Relaxed structures: CoTe2

The amount of Ni in CoTe2 was varied, by putting it in place of one Co atom in cells of 24 and 12 atoms. In each cell the atoms and the lattice relaxed.

CoTe2 (Pnnm), spin-polarized, relaxed in LAK (VASP) (doubtful):
{"group": "Pnnm", "cell": {"a": 5.437, "b": 6.586, "c": 4.062}, "sites": [["Co", "2a", 0, 0, 0], ["Te", "4g", 0.2152, 0.3705, 0]]}

Ni substituting for Co in CoTe2 (Pnnm), 12.5% Ni, spin-polarized, relaxed in PBE (VASP):
{"group": "C2/m", "cell": {"a": 10.699, "b": 15.706, "c": 8.273, "beta": 130.28}, "sites": [["Co", "2b", 0, 0.5, 0], ["Co", "4g", 0, 0.2506, 0], ["Co", "4h", 0, 0.1261, 0.5], ["Co", "4h", 0, 0.3748, 0.5], ["Ni", "2a", 0, 0, 0], ["Te", "4i", 0.2015, 0.5, 0.6351], ["Te", "4i", 0.2047, 0, 0.6379], ["Te", "8j", 0.0668, 0.375, 0.8621], ["Te", "8j", 0.067, 0.1271, 0.8597], ["Te", "8j", 0.205, 0.2499, 0.6383]]}

Ni substituting for Co in CoTe2 (Pnnm), 25% Ni, spin-polarized, relaxed in PBE (VASP) (doubtful):
{"group": "C2/m", "cell": {"a": 10.709, "b": 7.868, "c": 8.289, "beta": 130.18}, "sites": [["Co", "2b", 0, 0.5, 0], ["Co", "4h", 0, 0.2522, 0.5], ["Ni", "2a", 0, 0, 0], ["Te", "4i", 0.2019, 0.5, 0.6355], ["Te", "4i", 0.2044, 0, 0.6369], ["Te", "8j", 0.0673, 0.2538, 0.8601]]}

Ni substituting for Co in CoTe2 (Pnnm), 25% Ni, spin-polarized, relaxed in LAK (VASP) (doubtful):
{"group": "C2/m", "cell": {"a": 10.935, "b": 8.191, "c": 8.571, "beta": 129.46}, "sites": [["Co", "2b", 0, 0.5, 0], ["Co", "4h", 0, 0.2494, 0.5], ["Ni", "2a", 0, 0, 0], ["Te", "4i", 0.2064, 0, 0.6276], ["Te", "4i", 0.2067, 0.5, 0.6246], ["Te", "8j", 0.0806, 0.254, 0.8703]]}
